Relaxed structures: Ba3HfPb2O9

One point defect at a time was put into Ba3HfPb2O9: O vacancy (site 4 of 4); Ba vacancy (site 1 of 2). The perfect cell has 30 atoms. Its lattice was held, and the atoms relaxed.

Ba3HfPb2O9 (P4/mmm), relaxed in PBEsol (VASP):
{"group": "P4/mmm", "cell": {"a": 4.233, "c": 12.691}, "sites": [["Ba", "1a", 0, 0, 0], ["Ba", "2g", 0, 0, 0.3366], ["Hf", "1d", 0.5, 0.5, 0.5], ["O", "1c", 0.5, 0.5, 0], ["O", "2e", 0, 0.5, 0.5], ["O", "2h", 0.5, 0.5, 0.3399], ["O", "4i", 0, 0.5, 0.1704], ["Pb", "2h", 0.5, 0.5, 0.1697]]}

A neutral O vacancy (site 4 of 4) in Ba3HfPb2O9 (P4/mmm), 30-atom cell, relaxed in r2SCAN (VASP):
{"group": "Fmmm", "cell": {"a": 8.497, "b": 8.497, "c": 25.482}, "sites": [["Ba", "8c", 0, 0.25, 0.25], ["Ba", "16m", 0, 0.2434, 0.4129], ["Hf", "8g", 0.2322, 0, 0], ["O", "4a", 0, 0, 0], ["O", "8d", 0.25, 0, 0.25], ["O", "8e", 0.25, 0.25, 0], ["O", "8i", 0, 0, 0.153], ["O", "8i", 0, 0, 0.3288], ["O", "16j", 0.25, 0.25, 0.16], ["O", "16n", 0.1861, 0, 0.4282], ["Pb", "16n", 0.2486, 0, 0.3353]]}

A neutral O vacancy (site 4 of 4) in Ba3HfPb2O9 (P4/mmm), 30-atom cell, relaxed in PBEsol (VASP):
{"group": "Fmmm", "cell": {"a": 8.466, "b": 8.466, "c": 25.383}, "sites": [["Ba", "8c", 0, 0.25, 0.25], ["Ba", "16m", 0, 0.2428, 0.4131], ["Hf", "8g", 0.2329, 0, 0], ["O", "4a", 0, 0, 0], ["O", "8d", 0.25, 0, 0.25], ["O", "8e", 0.25, 0.25, 0], ["O", "8i", 0, 0, 0.1516], ["O", "8i", 0, 0, 0.3277], ["O", "16j", 0.25, 0.25, 0.1593], ["O", "16n", 0.1828, 0, 0.4281], ["Pb", "16n", 0.2487, 0, 0.3356]]}

A neutral Ba vacancy (site 1 of 2) in Ba3HfPb2O9 (P4/mmm), 30-atom cell, relaxed in r2SCAN (VASP):
{"group": "I4mm", "cell": {"a": 6.008, "c": 25.482}, "sites": [["Ba", "2a", 0, 0, 0.1695], ["Ba", "2a", 0, 0, 0.4953], ["Ba", "2a", 0, 0, 0.6665], ["Ba", "2a", 0, 0, 0.8317], ["Ba", "2a", 0, 0, 0.999], ["Hf", "4b", 0, 0.5, 0.2508], ["O", "4b", 0, 0.5, 0.1691], ["O", "4b", 0, 0.5, 0.3289], ["O", "4b", 0, 0.5, 0.4997], ["O", "8c", 0.2385, 0.2385, 0.9219], ["O", "8c", 0.2427, 0.2427, 0.7461], ["O", "8c", 0.25, 0.25, 0.5865], ["Pb", "4b", 0, 0.5, 0.0838], ["Pb", "4b", 0, 0.5, 0.412]]}

A neutral Ba vacancy (site 1 of 2) in Ba3HfPb2O9 (P4/mmm), 30-atom cell, relaxed in PBEsol (VASP):
{"group": "I4mm", "cell": {"a": 5.986, "c": 25.383}, "sites": [["Ba", "2a", 0, 0, 0.1692], ["Ba", "2a", 0, 0, 0.4948], ["Ba", "2a", 0, 0, 0.6664], ["Ba", "2a", 0, 0, 0.8303], ["Ba", "2a", 0, 0, 0.9987], ["Hf", "4b", 0, 0.5, 0.2501], ["O", "4b", 0, 0.5, 0.1688], ["O", "4b", 0, 0.5, 0.3284], ["O", "4b", 0, 0.5, 0.4995], ["O", "8c", 0.2381, 0.2381, 0.9233], ["O", "8c", 0.2422, 0.2422, 0.7456], ["O", "8c", 0.2499, 0.2499, 0.0875], ["Pb", "4b", 0, 0.5, 0.0834], ["Pb", "4b", 0, 0.5, 0.4115]]}
